Relaxed structures: Zr2N2ClBr

Biaxial strain was applied to Zr2N2ClBr in the (001) plane. Positive strain is tensile. Indices refer to the conventional cell of the ordered crystal (Pmm2). The atoms and the rest of the lattice relaxed, so that the only stress is the imposed one.

Zr2N2ClBr (Pmm2), -0.8% biaxial strain in the (001) plane, relaxed in PBE+D3(BJ) (VASP):
{"group": "Pmm2", "cell": {"a": 3.537, "b": 4.083, "c": 8.437}, "sites": [["Br", "1a", 0, 0, 0.3521], ["Cl", "1d", 0.5, 0.5, 0.6612], ["N", "1a", 0, 0, 0.9607], ["N", "1d", 0.5, 0.5, 0.0326], ["Zr", "1b", 0, 0.5, 0.8894], ["Zr", "1c", 0.5, 0, 0.1039]]}

Zr2N2ClBr (Pmm2), +0.8% biaxial strain in the (001) plane, relaxed in PBE+D3(BJ) (VASP):
{"group": "Pmm2", "cell": {"a": 3.594, "b": 4.149, "c": 8.307}, "sites": [["Br", "1a", 0, 0, 0.3528], ["Cl", "1d", 0.5, 0.5, 0.6607], ["N", "1a", 0, 0, 0.9599], ["N", "1d", 0.5, 0.5, 0.0334], ["Zr", "1b", 0, 0.5, 0.8911], ["Zr", "1c", 0.5, 0, 0.1021]]}

Zr2N2ClBr (Pmm2), +1.6% biaxial strain in the (001) plane, relaxed in PBE+D3(BJ) (VASP):
{"group": "Pmm2", "cell": {"a": 3.623, "b": 4.182, "c": 8.24}, "sites": [["Br", "1a", 0, 0, 0.3533], ["Cl", "1d", 0.5, 0.5, 0.6603], ["N", "1a", 0, 0, 0.9595], ["N", "1d", 0.5, 0.5, 0.0338], ["Zr", "1b", 0, 0.5, 0.8919], ["Zr", "1c", 0.5, 0, 0.1012]]}

Zr2N2ClBr (Pmm2), +1.6% biaxial strain in the (001) plane, other dimensions held, relaxed in PBE+D3(BJ) (VASP):
{"group": "Pmm2", "cell": {"a": 3.623, "b": 4.182, "c": 8.372}, "sites": [["Br", "1a", 0, 0, 0.3485], ["Cl", "1d", 0.5, 0.5, 0.6649], ["N", "1a", 0, 0, 0.9603], ["N", "1d", 0.5, 0.5, 0.0331], ["Zr", "1b", 0, 0.5, 0.8934], ["Zr", "1c", 0.5, 0, 0.0999]]}
